Relaxed structures: MoP2

Films of MoP2 with (010) faces were cut to different thicknesses. Each has the bulk's composition, and bare surfaces. The in-plane lattice was held at the bulk's, and all atoms relaxed.

The (010) surface of MoP2 (Cmc21), 5.6 Å film, relaxed in r2SCAN (VASP):
6
Lattice="4.9989 0 0 0 3.1635 0 0 0 17.5273" pbc="T T F"
P 1.43 0 6.509
Mo 0.079 1.582 7.823
P 3.115 0 7.898
P 0.615 0 9.629
Mo 2.579 1.582 9.704
P 3.93 0 11.018

The (010) surface of MoP2 (Cmc21), 11.1 Å film, relaxed in r2SCAN (VASP):
12
Lattice="4.9989 0 0 0 3.1635 0 0 0 23.0992" pbc="T T F"
P 1.451 0 6.514
Mo 0.05 1.582 7.778
P 3.106 0 7.939
P 0.6 0 9.559
Mo 2.518 1.582 9.78
P 4.022 0 11.007
P 1.523 1.582 12.092
Mo 0.019 0 13.319
P 3.099 1.582 13.541
P 0.606 1.582 15.16
Mo 2.55 0 15.321
P 3.951 1.582 16.585

The (010) surface of MoP2 (Cmc21), 16.7 Å film, relaxed in r2SCAN (VASP):
18
Lattice="4.9989 0 0 0 3.1635 0 0 0 28.671" pbc="T T F"
P 1.447 0 6.502
Mo 0.047 1.582 7.765
P 3.102 0 7.927
P 0.595 0 9.548
Mo 2.514 1.582 9.768
P 4.013 0 10.99
P 1.536 1.582 12.091
Mo 0.013 0 13.289
P 3.106 1.582 13.566
P 0.607 1.582 15.105
Mo 2.512 0 15.382
P 4.035 1.582 16.58
P 1.513 0 17.681
Mo 0.014 1.582 18.903
P 3.094 0 19.123
P 0.603 0 20.744
Mo 2.546 1.582 20.906
P 3.946 0 22.169

The (010) surface of MoP2 (Cmc21), 22.3 Å film, relaxed in r2SCAN (VASP):
24
Lattice="4.9989 0 0 0 3.1635 0 0 0 34.2428" pbc="T T F"
P 1.443 0 6.49
Mo 0.044 1.582 7.754
P 3.1 0 7.914
P 0.593 0 9.536
Mo 2.511 1.582 9.754
P 4.011 0 10.977
P 1.534 1.582 12.077
Mo 0.011 0 13.275
P 3.105 1.582 13.551
P 0.605 1.582 15.094
Mo 2.511 0 15.367
P 4.029 1.582 16.563
P 1.529 0 17.68
Mo 0.012 1.582 18.876
P 3.104 0 19.149
P 0.605 0 20.692
Mo 2.51 1.582 20.968
P 4.033 0 22.166
P 1.511 1.582 23.265
Mo 0.012 0 24.489
P 3.092 1.582 24.707
P 0.6 1.582 26.329
Mo 2.543 0 26.489
P 3.943 1.582 27.753
